Relaxed structures: ScAlN2

In ScAlN2, one N atom in 18 (site 3 of 6) was replaced by C, O or S. All runs used one cell of 36 atoms, in which the atoms and the lattice relaxed.

C substituting for N (site 3 of 6) in ScAlN2 (P3m1), 1 in 18, spin-polarized, relaxed in PBE (VASP):
{"group": "P31m", "cell": {"a": 5.75, "c": 15.909}, "sites": [["Al", "1a", 0, 0, 0.1544], ["Al", "1a", 0, 0, 0.8485], ["Al", "2b", "1/3", "2/3", 0.1529], ["Al", "2b", "1/3", "2/3", 0.8507], ["Al", "3c", 0, 0.6677, 0.0015], ["C", "1a", 0, 0, 0.6287], ["N", "1a", 0, 0, 0.2739], ["N", "1a", 0, 0, 0.9688], ["N", "2b", "1/3", "2/3", 0.2715], ["N", "2b", "1/3", "2/3", 0.6337], ["N", "2b", "1/3", "2/3", 0.9704], ["N", "3c", 0, 0.6611, 0.4497], ["N", "3c", 0, 0.6645, 0.8173], ["N", "3c", 0, 0.6678, 0.1216], ["Sc", "1a", 0, 0, 0.4896], ["Sc", "2b", "1/3", "2/3", 0.4982], ["Sc", "3c", 0, 0.6598, 0.6816], ["Sc", "3c", 0, 0.6642, 0.3153]]}

O substituting for N (site 3 of 6) in ScAlN2 (P3m1), 1 in 18, spin-polarized, relaxed in PBE (VASP):
{"group": "P31m", "cell": {"a": 5.729, "c": 15.915}, "sites": [["Al", "1a", 0, 0, 0.15], ["Al", "1a", 0, 0, 0.8464], ["Al", "2b", "1/3", "2/3", 0.1513], ["Al", "2b", "1/3", "2/3", 0.8461], ["Al", "3c", 0, 0.3338, 0.9986], ["N", "1a", 0, 0, 0.0306], ["N", "1a", 0, 0, 0.7275], ["N", "2b", "1/3", "2/3", 0.0313], ["N", "2b", "1/3", "2/3", 0.3671], ["N", "2b", "1/3", "2/3", 0.7273], ["N", "3c", 0, 0.3315, 0.5488], ["N", "3c", 0, 0.3322, 0.1847], ["N", "3c", 0, 0.3336, 0.8787], ["O", "1a", 0, 0, 0.3678], ["Sc", "1a", 0, 0, 0.5032], ["Sc", "2b", "1/3", "2/3", 0.5025], ["Sc", "3c", 0, 0.3332, 0.6833], ["Sc", "3c", 0, 0.3357, 0.3204]]}

S substituting for N (site 3 of 6) in ScAlN2 (P3m1), 1 in 18, spin-polarized, relaxed in PBE (VASP):
{"group": "P31m", "cell": {"a": 5.774, "c": 16.128}, "sites": [["Al", "1a", 0, 0, 0.1563], ["Al", "1a", 0, 0, 0.8532], ["Al", "2b", "1/3", "2/3", 0.1513], ["Al", "2b", "1/3", "2/3", 0.8563], ["Al", "3c", 0, 0.6694, 0.004], ["N", "1a", 0, 0, 0.2765], ["N", "1a", 0, 0, 0.9717], ["N", "2b", "1/3", "2/3", 0.2675], ["N", "2b", "1/3", "2/3", 0.6329], ["N", "2b", "1/3", "2/3", 0.9745], ["N", "3c", 0, 0.6523, 0.4437], ["N", "3c", 0, 0.6639, 0.8229], ["N", "3c", 0, 0.6699, 0.1225], ["S", "1a", 0, 0, 0.6193], ["Sc", "1a", 0, 0, 0.468], ["Sc", "2b", "1/3", "2/3", 0.4968], ["Sc", "3c", 0, 0.6305, 0.6878], ["Sc", "3c", 0, 0.6576, 0.3113]]}
